Crystal record: InMnI3 (C2/m)

The starting structure is a calculated one from the Alexandria database (agm005731793).

We optimised the atoms and lattice with plane-wave PBEsol in our DFT code, keeping the symmetry. We then ran the hybrid HSE06 (VASP) and r2SCAN (VASP) on the result.

Computing times, on virtual CPUs of a shared AMD EPYC server
Method | k-points | One run
PBEsol (our DFT code) | 3×3×5 | 92 s on 1 CPU
r2SCAN (VASP) | 3×3×5 | not given
HSE06 (VASP) | 2×2×3 | not given
HSE12 (our DFT code) | 2×2×3 | 88 s on 2 CPUs
PBEsol+DMFT (w2dynamics) | 6×4×4 | not given
One run is the wall time to compute the 10-atom cell from scratch, at fixed geometry with those k-points, plus any analysis of its bands, orbitals and charges, which differs between methods. DMFT's k-points and times are for primitive cells, which can have fewer atoms, and one run covers its bands and all the iterations of its loop.

Spin-orbit coupling is left out of the properties listed below, though the crystal holds I. The formation energy's elemental references include the I2 molecule and antiferromagnetic fcc Mn. Bulk InMnI3 was computed with parallel spins. At its relaxed geometry under rVV10, the lower of two antiparallel starts ends about 45 meV per magnetic atom lower, so the moment, gap and stability given are not the ground state's.

The crystal is monoclinic (C2/m). Its primitive cell in fractional coordinates:
a, b, c = 8.571, 8.571, 5.336 Å; α, β, γ = 89.64°, 89.64°, 74.48°
Mn 0.8236 0.1764 0
Mn 0.1764 0.8236 0
In 0.2789 0.2789 0.1829
In 0.7211 0.7211 0.8171
I 0.1083 0.1083 0.7397
I 0.8917 0.8917 0.2603
I 0.8323 0.4323 0.2573
I 0.1677 0.5677 0.7427
I 0.5677 0.1677 0.7427
I 0.4323 0.8323 0.2573

At 0 K, PBEsol finds no imaginary vibration at the zone centre.

Property | PBEsol | HSE06 | r2SCAN
Band gap (eV) | 1.07 | 2.83 | 1.85
Formation energy (eV/atom) | −0.512 | n/a | n/a
Spin moment per atom (μB) | 1.00 | 1.00 | 1.00
Volume per atom (Å³) | 37.77 | n/a | n/a
Bulk modulus (GPa) | 11 | n/a | n/a

In PBEsol the conduction edge is mainly Mn d. The machine-learned potential SevenNet-l3i5 has no result, as it relaxes the parent to another structure. Dynamical mean-field theory (PBEsol+DMFT in w2dynamics; U = 6.8 eV and J = 0.76 eV on Mn d; a static U of 3 eV on I p) describes the paramagnet at 600 K. Such results depend on U and J, and a gap is typically 0.6 eV off. The paramagnet is an insulator, whose states are 7% Mn d just below the gap and 2% just above. It has a gap of about 3.1 eV and unscreened d moments of up to 4.8 μB.